Relaxed structures: SnO2

In SnO2, one Sn atom in 10 was replaced by Ti or Bi. All runs used one cell of 30 atoms, in which the atoms and the lattice relaxed.

Ti substituting for Sn in SnO2 (I41/amd), 1 in 10, relaxed in LDA (VASP):
{"group": "I-4", "cell": {"a": 8.826, "c": 10.212}, "sites": [["O", "4e", 0, 0, 0.1958], ["O", "4f", 0, 0.5, 0.5467], ["O", "8g", 0.0946, 0.808, 0.0455], ["O", "8g", 0.0983, 0.7987, 0.4528], ["O", "8g", 0.1004, 0.2995, 0.7028], ["O", "8g", 0.1032, 0.3008, 0.2982], ["Sn", "2d", 0, 0.5, 0.75], ["Sn", "8g", 0.0972, 0.802, 0.2497], ["Sn", "8g", 0.1049, 0.3012, 0.5002], ["Ti", "2a", 0, 0, 0]]}

Bi substituting for Sn in SnO2 (I41/amd), 1 in 10, relaxed in LDA (VASP):
{"group": "I-4", "cell": {"a": 8.958, "c": 10.346}, "sites": [["Bi", "2a", 0, 0, 0], ["O", "4e", 0, 0, 0.213], ["O", "4f", 0, 0.5, 0.5482], ["O", "8g", 0.096, 0.2995, 0.2967], ["O", "8g", 0.1017, 0.3023, 0.7002], ["O", "8g", 0.103, 0.7996, 0.454], ["O", "8g", 0.1052, 0.7936, 0.054], ["Sn", "2d", 0, 0.5, 0.75], ["Sn", "8g", 0.0952, 0.2996, 0.4985], ["Sn", "8g", 0.104, 0.7977, 0.2533]]}
